Co2B (P63/mmc)

This crystal was built from Pt2B (P63/mmc) by replacing Pt by Co.

How was it computed?
Our DFT code relaxed the cell in r2SCAN, with our DFT code's soft PAW datasets, plane waves to 500 eV, Gaussian smearing of 0.1 eV. A copy was also relaxed with the hybrid HSE06 (our DFT code) and PBEsol (our DFT code).

Computing times, on virtual CPUs of a shared AMD EPYC server
Method | k-points | One run
r2SCAN (our DFT code) | 16×16×4 | 53 s on 1 CPU
PBEsol (our DFT code) | 16×16×4 | 45 s on 1 CPU
r2SCAN+SOC (VASP) | 16×16×4 | not given
SCAN (VASP) | 16×16×4 | not given
r2SCAN-L (VASP) | 16×16×4 | not given
HSE06 (our DFT code) | 13×13×3 | 61 s on 6 CPUs
PBEsol+DMFT (w2dynamics) | 28×28×6 | not given
One run is the wall time to compute the 6-atom cell from scratch, at fixed geometry with those k-points, plus any analysis of its bands, orbitals and charges, which differs between methods. DMFT's k-points and times are for primitive cells, which can have fewer atoms, and one run covers its bands and all the iterations of its loop.

r2SCAN tends to overstate a metal's moments. HSE06 tends to make a metal's bands too wide and its moments too large, so a GGA is often nearer to measurement. The density of states is a broadened average over interpolated bands, and can be 20% or more from the value at the Fermi level itself. Bulk Co2B was computed with parallel spins. At its relaxed geometry under PBEsol, the lower of two antiparallel starts ends within 15 meV per magnetic atom, so the true order is left open. That test may not hold for r2SCAN, which finds much larger moments.

Where are the atoms?
The crystal is hexagonal (P63/mmc). Its primitive cell in extended XYZ format, in Å:
6
Lattice="2.5808 0 0 -1.2904 2.2351 0 0 0 9.411" pbc="T T T"
B 0 1.49 2.353
B 1.29 0.745 7.058
Co 0 1.49 5.7
Co 1.29 0.745 3.711
Co 1.29 0.745 0.994
Co 0 1.49 8.416

What does the calculation predict?
Property | r2SCAN | HSE06 | PBEsol
Formation energy (eV/atom) | 0.009 | 0.064 | −0.113
Spin moment per atom (μB) | 0.83 | 0.93 | 0.46
Volume per atom (Å³) | 9.05 | 9.16 | 8.70
Bulk modulus (GPa) | 238 | n/a | 260
Density of states at E_F (states/eV per atom) | 0.38 | 0.17 | 0.90

It has no band gap in r2SCAN, and the states at the Fermi level are mainly Co d. It has none in HSE06 either. Dynamical mean-field theory (PBEsol+DMFT in w2dynamics; U = 7.3 eV and J = 0.88 eV on Co d) describes the paramagnet at 600 K. Such results depend on U and J. The paramagnet is a Fermi liquid. It has a mass enhancement of 1.8 and no large unscreened d moment.

What has been measured?
A sample of this composition has been made, with a cell that fits I4/mcm (quoted by Edström et al., 2015).

What is known of its stability?
At 0 K, PBEsol finds no imaginary vibration at the zone centre.